Monoclinic Lu6P2SbAs3 from first principles

This crystal was derived from Y3PSb2 (P-3m1) by replacing 75% of the Sb by As in an ordered pattern, then replacing Y by Lu.

We optimised the atoms and lattice with plane-wave r2SCAN in our DFT code, keeping the symmetry. We then ran PBEsol+SOC (our DFT code) on the result. For comparison we relaxed it with PBEsol (VASP) and the machine-learned potential PET-OMat-S.

Computing times, on virtual CPUs of a shared AMD EPYC server
Method | k-points | One run
r2SCAN (our DFT code) | 8×5×8 | 3.4 min on 2 CPUs
r2SCAN (GPAW) | 8×5×8 | not given
PBEsol (VASP) | 8×5×8 | not given
PBEsol+SOC (our DFT code) | 8×5×8 | 5.8 min on 8 CPUs
r2SCAN+D3(BJ)-ATM (our DFT code) | 8×5×8 | 2.4 min on 2 CPUs
HSE06 (our DFT code) | 8×5×8 | 7.8 min on 16 CPUs
PET-OMat-S | n/a | under 1 s on 1 CPU
One run is the wall time to compute the 12-atom cell from scratch, at fixed geometry with those k-points, plus any analysis of its bands, orbitals and charges, which differs between methods.

The formation energy's elemental references include orthorhombic P. The density of states is a broadened average over interpolated bands, and can be 20% or more from the value at the Fermi level itself.

data_Lu6P2SbAs3
_symmetry_space_group_name_H-M 'Cm'
_symmetry_Int_Tables_number 8
_cell_length_a 20.95
_cell_length_b 4.009
_cell_length_c 6.972
_cell_angle_alpha 90
_cell_angle_beta 109.36
_cell_angle_gamma 90
loop_
_atom_site_label
_atom_site_fract_x
_atom_site_fract_y
_atom_site_fract_z
P1 0.253 0 0.2545
P2 0.7503 0 0.7489
Lu1 0.9977 0 0.0077
Lu2 0.4942 0 0.4839
Lu3 0.1718 0 0.4953
Lu4 0.6752 0 0.0189
Lu5 0.8316 0 0.5037
Lu6 0.3295 0 0.9905
As1 0.4155 0 0.7499
As2 0.9122 0 0.2441
As3 0.5845 0 0.2513
Sb1 0.0845 0 0.7511

Property | Method and value
Formation energy (eV/atom) | r2SCAN gives −1.635, PBEsol gives −1.410, PET-OMat-S gives −1.405
Volume per atom (Å³) | r2SCAN gives 23.02, PBEsol gives 22.32, PET-OMat-S gives 23.30
Bulk modulus (GPa) | PET-OMat-S gives 80
Density of states within 0.4 eV of E_F (states/eV per atom) | r2SCAN gives 0.12, PBEsol gives 0.16, PBEsol+SOC gives 0.16

It has no band gap in r2SCAN. It has none in HSE06 either.

At 0 K, PET-OMat-S finds no imaginary vibration in a supercell of 48 atoms.